Relaxed structures: GaAlN2

In GaAlN2, every Al atom was replaced by Sc, Y or In. Each began in the structure of GaAlN2, and the atoms and the lattice relaxed within its symmetry.

GaScN2 (P3m1), relaxed in PBE (VASP):
{"group": "P3m1", "cell": {"a": 3.376, "c": 16.062}, "sites": [["Ga", "1a", 0, 0, 0.171], ["Ga", "1c", "2/3", "1/3", 0.3299], ["Ga", "1c", "2/3", "1/3", 0.6627], ["N", "1a", 0, 0, 0.0484], ["N", "1a", 0, 0, 0.3663], ["N", "1a", 0, 0, 0.6988], ["N", "1c", "2/3", "1/3", 0.2059], ["N", "1c", "2/3", "1/3", 0.5405], ["N", "1c", "2/3", "1/3", 0.8758], ["Sc", "1a", 0, 0, 0.5], ["Sc", "1a", 0, 0, 0.8325], ["Sc", "1c", "2/3", "1/3", 0.0082]]}

GaYN2 (P3m1), relaxed in PBE (VASP):
{"group": "P3m1", "cell": {"a": 3.53, "c": 16.782}, "sites": [["Ga", "1a", 0, 0, 0.1774], ["Ga", "1c", "2/3", "1/3", 0.325], ["Ga", "1c", "2/3", "1/3", 0.6575], ["N", "1a", 0, 0, 0.0614], ["N", "1a", 0, 0, 0.3584], ["N", "1a", 0, 0, 0.6903], ["N", "1c", "2/3", "1/3", 0.2077], ["N", "1c", "2/3", "1/3", 0.5422], ["N", "1c", "2/3", "1/3", 0.8788], ["Y", "1a", 0, 0, 0.4968], ["Y", "1a", 0, 0, 0.8285], ["Y", "1c", "2/3", "1/3", 0.016]]}

GaInN2 (P3m1), relaxed in PBE (VASP):
{"group": "P3m1", "cell": {"a": 3.398, "c": 16.687}, "sites": [["Ga", "1a", 0, 0, 0.1737], ["Ga", "1c", "2/3", "1/3", 0.3272], ["Ga", "1c", "2/3", "1/3", 0.6606], ["In", "1a", 0, 0, 0.4948], ["In", "1a", 0, 0, 0.8281], ["In", "1c", "2/3", "1/3", 0.008], ["N", "1a", 0, 0, 0.057], ["N", "1a", 0, 0, 0.3631], ["N", "1a", 0, 0, 0.6963], ["N", "1c", "2/3", "1/3", 0.2093], ["N", "1c", "2/3", "1/3", 0.5439], ["N", "1c", "2/3", "1/3", 0.878]]}

GaScN2 (P3m1), held on the lattice of GaAlN2, relaxed in PBE (VASP):
{"group": "P3m1", "cell": {"a": 3.172, "c": 15.418}, "sites": [["Ga", "1a", 0, 0, 0.1726], ["Ga", "1c", "2/3", "1/3", 0.3304], ["Ga", "1c", "2/3", "1/3", 0.6631], ["N", "1a", 0, 0, 0.051], ["N", "1a", 0, 0, 0.3654], ["N", "1a", 0, 0, 0.6978], ["N", "1c", "2/3", "1/3", 0.2072], ["N", "1c", "2/3", "1/3", 0.5417], ["N", "1c", "2/3", "1/3", 0.8763], ["Sc", "1a", 0, 0, 0.4975], ["Sc", "1a", 0, 0, 0.8299], ["Sc", "1c", "2/3", "1/3", 0.0071]]}
